Relaxed structures: Ga2S3

In Ga2S3, one Ga atom in 12 (site 1 of 2) was replaced by Ti, Co or Se. All runs used one cell of 30 atoms, in which the atoms and the lattice relaxed.

Ti substituting for Ga (site 1 of 2) in Ga2S3 (P61), 1 in 12, spin-polarized, relaxed in HSE06:
30
Lattice="6.5521 0.0072 -0.019 -3.2698 5.6716 0.0113 -0.0531 0.006 18.0836" pbc="T T T"
Ti -0.944 1.853 0.519
S -2.255 3.934 0.627
S 1.312 1.833 0.686
S 0.957 5.518 0.658
Ga 4.202 3.715 2.861
Ga 0.978 5.577 2.93
S 5.423 1.835 3.151
S 2.092 3.708 3.749
S -1.195 5.573 3.71
Ga -1 5.606 6.02
Ga 2.137 3.869 6.082
S 4.361 0.038 6.707
S 1.126 1.858 6.695
S 4.357 3.78 6.736
Ga 1.204 1.973 9.027
Ga 4.29 3.814 9.094
S -1.027 1.933 9.711
S 2.181 0.016 9.766
S 2.198 3.783 9.799
Ga -1.107 2.065 12.043
Ga -1.146 5.654 12.139
S 4.366 0.136 12.73
S 1.065 1.928 12.794
S -2.164 3.825 12.838
Ga 4.243 0.162 15.069
Ga 1.032 1.822 15.144
S 2.098 3.838 15.66
S 2.164 0.036 15.795
S -1.088 1.855 16.003
Ga 2.067 3.723 17.934

Ti substituting for Ga (site 1 of 2) in Ga2S3 (P61), 1 in 12, spin-polarized, relaxed in PBEsol:
30
Lattice="6.4345 0.0046 -0.019 -3.2133 5.5752 0.0084 -0.0527 -0.0033 17.9117" pbc="T T T"
Ti -0.891 1.834 0.529
S -2.128 3.908 0.616
S 0.946 5.447 0.632
S 1.352 1.743 0.658
Ga 4.132 3.651 2.848
Ga 0.954 5.47 2.918
S -1.027 1.793 3.101
S 2.001 3.546 3.694
S -1.233 5.556 3.667
Ga 2.083 3.795 6.016
Ga -1.002 5.524 5.967
S 4.314 0.107 6.614
S 1.011 1.825 6.633
S 4.301 3.648 6.654
Ga 1.15 1.935 8.954
Ga 4.195 3.741 9.006
S -1.072 1.824 9.62
S 2.205 0.007 9.658
S 2.1 3.778 9.706
Ga -1.112 2.014 11.941
Ga -1.141 5.55 12.023
S 4.313 0.057 12.618
S 1.072 1.951 12.661
S 4.224 3.757 12.706
Ga 4.168 0.139 14.95
Ga 1.009 1.786 15.007
S 2.148 3.762 15.492
S -1.129 5.536 15.668
S -1.102 1.879 15.883
Ga 2.084 3.657 17.761

Ti substituting for Ga (site 1 of 2) in Ga2S3 (P61), 1 in 12, spin-polarized, relaxed in r2SCAN:
30
Lattice="6.5119 0.007 -0.0213 -3.2499 5.6353 0.0114 -0.0592 0.0027 18.0534" pbc="T T T"
Ti -0.925 1.847 0.525
S -2.22 3.924 0.632
S 1.329 1.808 0.684
S 0.951 5.488 0.655
Ga 4.178 3.693 2.863
Ga 0.969 5.542 2.928
S 5.408 1.823 3.162
S 2.062 3.659 3.737
S -1.205 5.564 3.704
Ga -1.003 5.577 6.01
Ga 2.114 3.843 6.063
S 4.337 0.056 6.691
S 1.085 1.848 6.683
S 4.333 3.736 6.714
Ga 1.18 1.96 9.011
Ga 4.254 3.785 9.067
S 2.18 0.011 9.741
S -1.044 1.896 9.695
S 2.167 3.772 9.783
Ga -1.113 2.043 12.024
Ga -1.147 5.612 12.11
S 4.343 0.108 12.708
S 1.063 1.928 12.765
S -2.173 3.795 12.823
Ga 4.215 0.155 15.044
Ga 1.021 1.805 15.111
S 2.108 3.808 15.631
S 2.139 0.016 15.772
S -1.093 1.859 15.979
Ga 2.065 3.701 17.901

Ti substituting for Ga (site 1 of 2) in Ga2S3 (P61), 1 in 12, spin-polarized, relaxed in r2SCAN+rVV10:
30
Lattice="6.4515 0.0082 -0.0219 -3.2187 5.5802 0.0112 -0.0606 0.0011 17.9564" pbc="T T T"
Ti -0.896 1.833 0.529
S -2.168 3.914 0.634
S 0.931 5.44 0.641
S 1.356 1.767 0.685
Ga 4.144 3.663 2.857
Ga 0.958 5.492 2.914
S 5.388 1.808 3.166
S 2.024 3.596 3.709
S -1.212 5.545 3.684
Ga 2.088 3.812 6.03
Ga -1.001 5.537 5.983
S 4.31 0.099 6.644
S 1.028 1.838 6.644
S 4.304 3.677 6.667
Ga 1.15 1.941 8.966
Ga 4.204 3.746 9.017
S -1.066 1.842 9.643
S 2.184 0.009 9.679
S 2.115 3.771 9.72
Ga -1.113 2.009 11.964
Ga -1.139 5.55 12.045
S 4.316 0.067 12.642
S 1.065 1.934 12.688
S -2.196 3.751 12.747
Ga 4.181 0.14 14.972
Ga 1.016 1.785 15.03
S 2.134 3.763 15.544
S -1.117 5.553 15.692
S -1.094 1.866 15.895
Ga 2.067 3.665 17.808

Co substituting for Ga (site 1 of 2) in Ga2S3 (P61), 1 in 12, spin-polarized, relaxed in HSE06:
30
Lattice="6.5064 0.0062 0.043 -3.2479 5.6433 -0.0506 0.1203 -0.0938 18.1077" pbc="T T T"
Co 5.48 1.76 0.068
S 1.243 1.669 0.458
S 4.34 3.714 0.664
S 1.058 5.5 0.7
Ga 4.383 3.555 2.935
Ga 1.188 5.607 2.979
S -0.989 1.788 3.629
S 2.207 3.649 3.72
S -1.043 5.495 3.66
Ga 2.206 3.749 6.039
Ga -0.887 5.486 5.957
S 1.2 1.754 6.711
S 4.413 3.658 6.751
S 1.148 5.527 6.807
Ga 1.283 1.914 9.019
Ga 4.333 3.731 9.072
S -0.948 1.868 9.728
S -0.987 5.593 9.723
S 2.282 3.681 9.882
Ga -1.048 2.035 12.043
Ga 2.169 -0.057 12.088
S 4.372 0.101 12.814
S 1.15 1.905 12.765
S -2.041 3.809 12.91
Ga 4.253 0.138 15.146
Ga 1.067 1.883 15.073
S 2.142 3.841 15.716
S 5.427 1.94 15.852
S 2.17 0.194 16.046
Ga 2.272 3.572 18.04

Co substituting for Ga (site 1 of 2) in Ga2S3 (P61), 1 in 12, spin-polarized, relaxed in PBEsol (doubtful):
30
Lattice="6.388 -0.0096 0.0082 -3.2023 5.5263 -0.0197 0.0227 -0.0502 17.9238" pbc="T T T"
S 0.964 1.723 0.593
S 4.256 3.61 0.614
S 4.264 0.036 0.674
Ga 4.272 3.472 2.908
Ga 4.32 0.005 2.971
S 2.058 3.521 3.617
S -1.127 5.472 3.597
S 5.335 1.771 3.83
Ga 2.109 3.653 5.938
Ga -0.934 5.379 5.895
S 1.048 1.703 6.624
S 4.308 3.496 6.636
S 1.09 5.425 6.773
Ga 1.209 1.876 8.923
Ga 4.213 3.652 8.95
S -1.01 1.761 9.615
S -0.93 5.48 9.632
S 2.171 3.664 9.788
Ga -1.061 1.977 11.917
Ga -1.102 5.472 11.95
S 4.32 0.007 12.647
S 1.138 1.935 12.628
S -2.113 3.705 12.804
Ga 1.04 1.833 14.945
Ga 4.134 0.132 14.964
S 2.151 3.777 15.566
S -1.129 2.01 15.678
S 2.086 0.087 15.833
Co -0.999 1.792 17.876
Ga 2.051 3.56 17.868

Co substituting for Ga (site 1 of 2) in Ga2S3 (P61), 1 in 12, spin-polarized, relaxed in r2SCAN:
30
Lattice="6.4629 0.0029 0.0115 -3.2289 5.6032 -0.0158 0.032 -0.0324 18.0839" pbc="T T T"
Co 5.403 1.808 0.071
S 1.043 1.793 0.638
S 4.255 3.713 0.652
S 0.984 5.56 0.696
Ga 4.316 3.568 2.925
Ga 4.361 0.006 2.998
S -1.033 1.813 3.696
S 2.136 3.644 3.702
S -1.095 5.518 3.666
Ga 2.157 3.76 6.022
Ga -0.923 5.493 5.964
S 1.133 1.779 6.693
S 4.361 3.65 6.724
S 1.12 5.547 6.792
Ga 1.239 1.928 9.002
Ga 4.277 3.735 9.047
S -0.982 1.859 9.712
S -0.986 5.584 9.731
S 2.224 3.709 9.847
Ga -1.059 2.027 12.027
Ga -1.094 5.566 12.054
S 4.353 0.077 12.749
S 1.132 1.926 12.755
S -2.086 3.782 12.883
Ga 4.199 0.118 15.074
Ga 1.055 1.828 15.075
S 2.118 3.798 15.722
S 5.37 1.914 15.837
S 2.137 0.086 15.92
Ga 2.083 3.649 18.033

Co substituting for Ga (site 1 of 2) in Ga2S3 (P61), 1 in 12, spin-polarized, relaxed in r2SCAN+rVV10:
30
Lattice="6.3993 0.0027 0.0149 -3.1974 5.5476 -0.0192 0.0407 -0.0373 17.9944" pbc="T T T"
Co 5.355 1.784 0.071
S 1.057 1.735 0.638
S 4.241 3.701 0.649
S 0.949 5.499 0.685
Ga 4.29 3.541 2.915
Ga 4.327 0.007 2.983
S -1.093 5.501 3.647
S -0.971 1.798 3.667
S 2.108 3.58 3.676
Ga -0.914 5.45 5.938
Ga 2.138 3.724 5.991
S 1.085 1.767 6.662
S 4.338 3.585 6.683
S 1.132 5.531 6.751
Ga 1.217 1.909 8.964
Ga 4.235 3.694 9.003
S -0.996 1.805 9.666
S -0.943 5.526 9.672
S 2.181 3.705 9.795
Ga -1.054 1.994 11.976
Ga -1.081 5.504 11.991
S 4.327 0.035 12.694
S 1.14 1.931 12.685
S -2.104 3.74 12.817
Ga 4.165 0.102 15.014
Ga 1.05 1.806 15
S 2.142 3.751 15.647
S 5.305 1.922 15.755
S 2.102 0.05 15.85
Ga 2.084 3.596 17.952

Se substituting for Ga (site 1 of 2) in Ga2S3 (P61), 1 in 12, spin-polarized, relaxed in HSE06:
30
Lattice="6.5913 -0.0156 -0.1337 -3.3094 5.6618 0.0143 -0.3757 -0.1718 18.5061" pbc="T T T"
Ga 1.849 3.837 0.036
S 0.981 1.709 0.357
S 3.958 3.881 0.784
S 0.47 5.375 0.856
Ga 4.06 3.47 3.022
Ga 0.815 5.515 3.089
S 5.151 1.696 3.775
S 1.888 3.584 3.852
S -1.394 5.415 3.899
Ga 1.946 3.689 6.153
Ga -1.166 5.414 6.171
S 4.177 3.592 6.824
S 0.989 1.674 6.876
S 0.863 5.397 7.044
Ga 4.177 3.663 9.125
Ga 1.114 1.871 9.161
S -1.112 1.844 9.931
S -1.233 5.558 9.947
S 2.181 3.58 10.063
Ga 2.059 -0.094 12.235
Ga -1.172 2.01 12.224
S 4.321 0.037 12.832
S 1.044 1.873 12.952
S -2.142 3.761 13.17
Ga 4.149 0.036 15.129
Ga 1.1 1.885 15.265
S -1.181 1.967 15.843
S 2.184 0.172 16.131
S 1.881 3.877 16.149
Se -1.373 1.629 18.099

Se substituting for Ga (site 1 of 2) in Ga2S3 (P61), 1 in 12, spin-polarized, relaxed in PBEsol:
30
Lattice="6.4244 -0.0359 -0.1369 -3.2432 5.553 0.0154 -0.3769 -0.1698 18.3973" pbc="T T T"
Ga 1.749 3.7 0.011
S 0.882 1.598 0.401
S 3.869 3.772 0.768
S 0.455 5.332 0.865
Ga 3.96 3.392 3.006
Ga 0.806 5.411 3.118
S 5.113 1.675 3.793
S 1.785 3.432 3.817
S -1.413 5.394 3.864
Ga 1.887 3.592 6.12
Ga -1.163 5.321 6.14
S 0.857 1.626 6.837
S 4.11 3.415 6.759
S 0.879 5.361 6.98
Ga 1.059 1.821 9.12
Ga 4.074 3.573 9.065
S 2.132 -0.105 9.846
S -1.145 1.724 9.88
S 2.065 3.587 9.978
Ga 2.014 -0.101 12.153
Ga -1.145 1.944 12.174
S 4.266 -0.078 12.754
S 1.082 1.903 12.848
S -2.19 3.676 13.08
Ga 4.062 0.061 15.046
Ga 1.03 1.856 15.172
S -1.218 2.071 15.684
S 2.101 0.146 16.08
S 1.894 3.813 16.074
Se 4.934 1.399 17.838

Se substituting for Ga (site 1 of 2) in Ga2S3 (P61), 1 in 12, spin-polarized, relaxed in r2SCAN:
30
Lattice="6.5388 -0.0165 -0.1333 -3.2839 5.6141 0.0188 -0.3717 -0.1548 18.4994" pbc="T T T"
Ga 1.831 3.798 0.035
S 0.987 1.676 0.392
S 3.929 3.878 0.8
S 0.456 5.341 0.869
Ga 4.037 3.457 3.03
Ga 0.818 5.477 3.103
S 5.159 1.695 3.758
S 1.867 3.538 3.858
S -1.39 5.41 3.904
Ga 1.933 3.668 6.158
Ga -1.16 5.39 6.177
S 4.161 3.547 6.821
S 0.947 1.673 6.879
S 0.877 5.402 7.025
Ga 4.145 3.639 9.124
Ga 1.094 1.862 9.165
S -1.123 1.806 9.933
S -1.193 5.519 9.943
S 2.14 3.594 10.04
Ga 2.043 -0.092 12.229
Ga -1.168 1.983 12.228
S 4.299 0.004 12.834
S 1.051 1.885 12.94
S -2.172 3.727 13.147
Ga 4.126 0.046 15.134
Ga 1.079 1.869 15.257
S -1.188 1.992 15.814
S 2.149 0.146 16.119
S 1.897 3.846 16.154
Se -1.366 1.604 18.111

Se substituting for Ga (site 1 of 2) in Ga2S3 (P61), 1 in 12, spin-polarized, relaxed in r2SCAN+rVV10:
30
Lattice="6.4509 -0.0191 -0.1312 -3.2421 5.553 0.0146 -0.3621 -0.1637 18.4311" pbc="T T T"
Ga 1.792 3.739 0.029
S 0.938 1.634 0.412
S 3.892 3.826 0.793
S 0.448 5.308 0.873
Ga 4.004 3.416 3.022
Ga 0.825 5.42 3.105
S 5.153 1.679 3.756
S 1.833 3.462 3.835
S -1.383 5.39 3.883
Ga 1.909 3.62 6.132
Ga -1.149 5.34 6.153
S 4.13 3.468 6.786
S 0.888 1.653 6.856
S 0.893 5.385 6.978
Ga 1.067 1.835 9.136
Ga 4.091 3.591 9.087
S -1.136 1.742 9.902
S -1.133 5.453 9.893
S 2.081 3.594 9.986
Ga 2.02 -0.103 12.182
Ga -1.156 1.941 12.191
S 4.269 -0.053 12.792
S 1.065 1.886 12.883
S -2.195 3.676 13.087
Ga 4.088 0.04 15.085
Ga 1.066 1.843 15.199
S -1.188 2.019 15.734
S 2.109 0.107 16.069
S 1.922 3.798 16.104
Se 5.052 1.513 17.898
